Relaxed structures: Ba2SrCa

In Ba2SrCa, every Ca atom was replaced by Na or Sc. Each began in the structure of Ba2SrCa, and the atoms and the lattice relaxed within its symmetry.

Ba2SrCa (P4mm), relaxed in LDA (VASP):
{"group": "P4mm", "cell": {"a": 4.633, "c": 8.946}, "sites": [["Ba", "1a", 0, 0, 0.0037], ["Ba", "1b", 0.5, 0.5, 0.2747], ["Ca", "1b", 0.5, 0.5, 0.7629], ["Sr", "1a", 0, 0, 0.5349]]}

Ba2SrCa (P4mm), relaxed in r2SCAN+SOC (our DFT code):
{"group": "P4mm", "cell": {"a": 4.973, "c": 9.241}, "sites": [["Ba", "1a", 0, 0, 0.0013], ["Ba", "1b", 0.5, 0.5, 0.2771], ["Ca", "1b", 0.5, 0.5, 0.7616], ["Sr", "1a", 0, 0, 0.5362]]}

Ba2SrCa (P4mm), relaxed in OFR2 (VASP):
{"group": "P4mm", "cell": {"a": 4.867, "c": 9.158}, "sites": [["Ba", "1a", 0, 0, 0.0015], ["Ba", "1b", 0.5, 0.5, 0.2769], ["Ca", "1b", 0.5, 0.5, 0.7615], ["Sr", "1a", 0, 0, 0.5364]]}

Ba2SrCa (P4mm), relaxed in AM05 (SIESTA):
{"group": "P4mm", "cell": {"a": 4.691, "c": 9.119}, "sites": [["Ba", "1a", 0, 0, 0.0071], ["Ba", "1b", 0.5, 0.5, 0.2725], ["Ca", "1b", 0.5, 0.5, 0.7657], ["Sr", "1a", 0, 0, 0.5309]]}

Ba2SrCa (P4mm), relaxed in optB88-vdW (CP2K):
{"group": "P4mm", "cell": {"a": 4.879, "c": 9.225}, "sites": [["Ba", "1a", 0, 0, 0.998], ["Ba", "1b", 0.5, 0.5, 0.2794], ["Ca", "1b", 0.5, 0.5, 0.7603], ["Sr", "1a", 0, 0, 0.5385]]}

Ba2SrNa (P4mm), relaxed in r2SCAN (our DFT code):
{"group": "P4mm", "cell": {"a": 4.612, "c": 10.889}, "sites": [["Ba", "1a", 0, 0, 0.98], ["Ba", "1b", 0.5, 0.5, 0.2823], ["Na", "1b", 0.5, 0.5, 0.7552], ["Sr", "1a", 0, 0, 0.5587]]}

Ba2SrNa (P4mm), relaxed in PBEsol (our DFT code):
{"group": "P4mm", "cell": {"a": 4.502, "c": 10.369}, "sites": [["Ba", "1a", 0, 0, 0.9853], ["Ba", "1b", 0.5, 0.5, 0.2789], ["Na", "1b", 0.5, 0.5, 0.7587], ["Sr", "1a", 0, 0, 0.5533]]}

Ba2SrNa (P4mm), relaxed in LDA (VASP):
{"group": "P4mm", "cell": {"a": 4.379, "c": 10.116}, "sites": [["Ba", "1a", 0, 0, 0.986], ["Ba", "1b", 0.5, 0.5, 0.2776], ["Na", "1b", 0.5, 0.5, 0.7596], ["Sr", "1a", 0, 0, 0.553]]}

Ba2SrNa (P4mm), relaxed in r2SCAN+SOC (our DFT code):
{"group": "P4mm", "cell": {"a": 4.619, "c": 10.856}, "sites": [["Ba", "1a", 0, 0, 0.9803], ["Ba", "1b", 0.5, 0.5, 0.2822], ["Na", "1b", 0.5, 0.5, 0.7553], ["Sr", "1a", 0, 0, 0.5584]]}

Ba2SrNa (P4mm), relaxed in OFR2 (VASP):
{"group": "P4mm", "cell": {"a": 4.516, "c": 10.694}, "sites": [["Ba", "1a", 0, 0, 0.9808], ["Ba", "1b", 0.5, 0.5, 0.2801], ["Na", "1b", 0.5, 0.5, 0.7579], ["Sr", "1a", 0, 0, 0.5575]]}

Ba2SrSc (P4mm), relaxed in r2SCAN (our DFT code):
{"group": "P4mm", "cell": {"a": 4.334, "c": 10.565}, "sites": [["Ba", "1a", 0, 0, 0.9662], ["Ba", "1b", 0.5, 0.5, 0.279], ["Sc", "1b", 0.5, 0.5, 0.7594], ["Sr", "1a", 0, 0, 0.5716]]}

Ba2SrSc (P4mm), relaxed in LDA (VASP):
{"group": "P4mm", "cell": {"a": 4.115, "c": 9.908}, "sites": [["Ba", "1a", 0, 0, 0.9729], ["Ba", "1b", 0.5, 0.5, 0.2741], ["Sc", "1b", 0.5, 0.5, 0.7633], ["Sr", "1a", 0, 0, 0.566]]}

Ba2SrSc (P4mm), relaxed in r2SCAN+SOC (our DFT code):
{"group": "P4mm", "cell": {"a": 4.334, "c": 10.548}, "sites": [["Ba", "1a", 0, 0, 0.9666], ["Ba", "1b", 0.5, 0.5, 0.2788], ["Sc", "1b", 0.5, 0.5, 0.7596], ["Sr", "1a", 0, 0, 0.5712]]}

Ba2SrSc (P4mm), relaxed in OFR2 (VASP):
{"group": "P4mm", "cell": {"a": 4.281, "c": 10.364}, "sites": [["Ba", "1a", 0, 0, 0.9684], ["Ba", "1b", 0.5, 0.5, 0.2777], ["Sc", "1b", 0.5, 0.5, 0.7606], ["Sr", "1a", 0, 0, 0.5695]]}

Ba2SrSc (P4mm), relaxed in optB88-vdW (CP2K):
{"group": "P4mm", "cell": {"a": 4.256, "c": 10.362}, "sites": [["Ba", "1a", 0, 0, 0.9699], ["Ba", "1b", 0.5, 0.5, 0.2762], ["Sc", "1b", 0.5, 0.5, 0.7615], ["Sr", "1a", 0, 0, 0.5686]]}

Ba2SrNa (P4mm), held on the lattice of Ba2SrCa, relaxed in r2SCAN (our DFT code):
{"group": "P4mm", "cell": {"a": 4.971, "c": 9.249}, "sites": [["Ba", "1a", 0, 0, 0.0043], ["Ba", "1b", 0.5, 0.5, 0.2757], ["Na", "1b", 0.5, 0.5, 0.7621], ["Sr", "1a", 0, 0, 0.5341]]}

Ba2SrNa (P4mm), held on the lattice of Ba2SrCa, relaxed in PBEsol (our DFT code):
{"group": "P4mm", "cell": {"a": 4.774, "c": 9.098}, "sites": [["Ba", "1a", 0, 0, 0.0047], ["Ba", "1b", 0.5, 0.5, 0.2733], ["Na", "1b", 0.5, 0.5, 0.7632], ["Sr", "1a", 0, 0, 0.5349]]}

Ba2SrNa (P4mm), held on the lattice of Ba2SrCa, relaxed in LDA (VASP):
{"group": "P4mm", "cell": {"a": 4.631, "c": 8.954}, "sites": [["Ba", "1a", 0, 0, 0.0044], ["Ba", "1b", 0.5, 0.5, 0.2713], ["Na", "1b", 0.5, 0.5, 0.7635], ["Sr", "1a", 0, 0, 0.537]]}

Ba2SrNa (P4mm), held on the lattice of Ba2SrCa, relaxed in r2SCAN+SOC (our DFT code):
{"group": "P4mm", "cell": {"a": 4.973, "c": 9.242}, "sites": [["Ba", "1a", 0, 0, 0.004], ["Ba", "1b", 0.5, 0.5, 0.2759], ["Na", "1b", 0.5, 0.5, 0.7621], ["Sr", "1a", 0, 0, 0.5342]]}

Ba2SrNa (P4mm), held on the lattice of Ba2SrCa, relaxed in OFR2 (VASP):
{"group": "P4mm", "cell": {"a": 4.867, "c": 9.159}, "sites": [["Ba", "1a", 0, 0, 0.0028], ["Ba", "1b", 0.5, 0.5, 0.2749], ["Na", "1b", 0.5, 0.5, 0.763], ["Sr", "1a", 0, 0, 0.5355]]}
